Relaxed structures: ThReB4

Films of ThReB4 with (010) faces were cut to different thicknesses. Each has the bulk's composition, and bare surfaces. Indices refer to the conventional cell of the ordered crystal (Cmmm). The in-plane lattice was held at the bulk's, and all atoms relaxed.

ThReB4 (Cmmm), relaxed in r2SCAN:
{"group": "Cmmm", "cell": {"a": 7.479, "b": 9.571, "c": 3.738}, "sites": [["B", "4h", 0.1305, 0.5, 0.5], ["B", "4j", 0, 0.089, 0.5], ["B", "8q", 0.2186, 0.1549, 0.5], ["Re", "4g", 0.1817, 0, 0], ["Th", "4i", 0, 0.3016, 0]]}

ThReB4 (Cmmm), relaxed in PBEsol:
{"group": "Cmmm", "cell": {"a": 7.439, "b": 9.53, "c": 3.696}, "sites": [["B", "4h", 0.129, 0.5, 0.5], ["B", "4j", 0, 0.0893, 0.5], ["B", "8q", 0.2197, 0.1552, 0.5], ["Re", "4g", 0.1808, 0, 0], ["Th", "4i", 0, 0.3015, 0]]}

The (010) surface of ThReB4 (Cmmm), 4.8 Å film, relaxed in r2SCAN:
12
Lattice="3.7381 0 0 0 7.4795 0 0 0 16.7835" pbc="T T F"
Th 0 0 6.498
B 1.869 2.017 7.027
B 1.869 5.462 7.027
B 1.869 3.74 7.462
B 1.869 0.907 8.392
Re 0 2.458 8.392
Re 0 5.021 8.392
B 1.869 6.572 8.392
B 1.869 3.74 9.321
B 1.869 2.017 9.757
B 1.869 5.462 9.757
Th 0 0 10.286

The (010) surface of ThReB4 (Cmmm), 4.8 Å film, relaxed in PBEsol:
12
Lattice="3.6958 0 0 0 7.4385 0 0 0 16.7835" pbc="T T F"
Th 0 0 6.513
B 1.848 2.001 7.03
B 1.848 5.437 7.03
B 1.848 3.719 7.469
B 1.848 0.902 8.392
Re 0 2.441 8.392
Re 0 4.998 8.392
B 1.848 6.537 8.392
B 1.848 3.719 9.314
B 1.848 2.001 9.754
B 1.848 5.437 9.754
Th 0 0 10.27

The (010) surface of ThReB4 (Cmmm), 9.5 Å film, relaxed in r2SCAN:
24
Lattice="3.7381 0 0 0 7.4795 0 0 0 21.5484" pbc="T T F"
Th 0 0 6.491
B 1.869 2.003 7.013
B 1.869 5.477 7.013
B 1.869 3.74 7.432
Re 0 2.436 8.335
Re 0 5.044 8.335
B 1.869 0.945 8.412
B 1.869 6.534 8.412
B 1.869 3.74 9.204
B 1.869 2.094 9.855
B 1.869 5.385 9.855
Th 0 0 10.299
Th 0 3.74 11.249
B 1.869 1.646 11.694
B 1.869 5.834 11.694
B 1.869 0 12.344
B 1.869 2.795 13.137
B 1.869 4.685 13.137
Re 0 1.304 13.213
Re 0 6.175 13.213
B 1.869 0 14.116
B 1.869 1.737 14.535
B 1.869 5.743 14.535
Th 0 3.74 15.058

The (010) surface of ThReB4 (Cmmm), 9.5 Å film, relaxed in PBEsol:
24
Lattice="3.6958 0 0 0 7.4385 0 0 0 21.5484" pbc="T T F"
Th 0 0 6.519
B 1.848 1.988 7.035
B 1.848 5.45 7.035
B 1.848 3.719 7.446
Re 0 2.417 8.345
Re 0 5.021 8.345
B 1.848 0.933 8.424
B 1.848 6.505 8.424
B 1.848 3.719 9.212
B 1.848 2.078 9.864
B 1.848 5.361 9.864
Th 0 0 10.304
Th 0 3.719 11.244
B 1.848 1.642 11.684
B 1.848 5.797 11.684
B 1.848 0 12.336
B 1.848 2.786 13.125
B 1.848 4.653 13.125
Re 0 1.302 13.203
Re 0 6.136 13.203
B 1.848 0 14.102
B 1.848 1.731 14.513
B 1.848 5.707 14.513
Th 0 3.719 15.029

The (010) surface of ThReB4 (Cmmm), 14.3 Å film, relaxed in r2SCAN:
36
Lattice="3.7381 0 0 0 7.4795 0 0 0 26.3132" pbc="T T F"
Th 0 0 6.484
B 1.869 2.004 7.002
B 1.869 5.476 7.002
B 1.869 3.74 7.417
Re 0 2.44 8.33
Re 0 5.04 8.33
B 1.869 0.951 8.401
B 1.869 6.529 8.401
B 1.869 3.74 9.193
B 1.869 2.095 9.85
B 1.869 5.385 9.85
Th 0 0 10.283
Th 0 3.74 11.249
B 1.869 1.636 11.676
B 1.869 5.844 11.676
B 1.869 0 12.307
Re 0 1.371 13.157
B 1.869 2.767 13.157
B 1.869 4.712 13.157
Re 0 6.108 13.157
B 1.869 0 14.006
B 1.869 1.636 14.637
B 1.869 5.844 14.637
Th 0 3.74 15.065
Th 0 0 16.03
B 1.869 2.095 16.463
B 1.869 5.385 16.463
B 1.869 3.74 17.12
B 1.869 0.951 17.912
B 1.869 6.529 17.912
Re 0 2.44 17.983
Re 0 5.04 17.983
B 1.869 3.74 18.896
B 1.869 2.004 19.311
B 1.869 5.476 19.311
Th 0 0 19.829

The (010) surface of ThReB4 (Cmmm), 14.3 Å film, relaxed in PBEsol:
36
Lattice="3.6958 0 0 0 7.4385 0 0 0 26.3132" pbc="T T F"
Th 0 0 6.522
B 1.848 1.988 7.032
B 1.848 5.45 7.032
B 1.848 3.719 7.44
B 1.848 0.938 8.421
Re 0 2.422 8.351
Re 0 5.016 8.351
B 1.848 6.5 8.421
B 1.848 3.719 9.21
B 1.848 2.079 9.868
B 1.848 5.36 9.868
Th 0 0 10.297
Th 0 3.719 11.255
B 1.848 1.634 11.68
B 1.848 5.804 11.68
B 1.848 0 12.307
Re 0 1.359 13.157
B 1.848 2.763 13.157
B 1.848 4.675 13.157
Re 0 6.079 13.157
B 1.848 0 14.006
B 1.848 1.634 14.633
B 1.848 5.804 14.633
Th 0 3.719 15.058
Th 0 0 16.016
B 1.848 2.079 16.445
B 1.848 5.36 16.445
B 1.848 3.719 17.103
B 1.848 0.938 17.892
B 1.848 6.5 17.892
Re 0 2.422 17.962
Re 0 5.016 17.962
B 1.848 3.719 18.873
B 1.848 1.988 19.281
B 1.848 5.45 19.281
Th 0 0 19.791
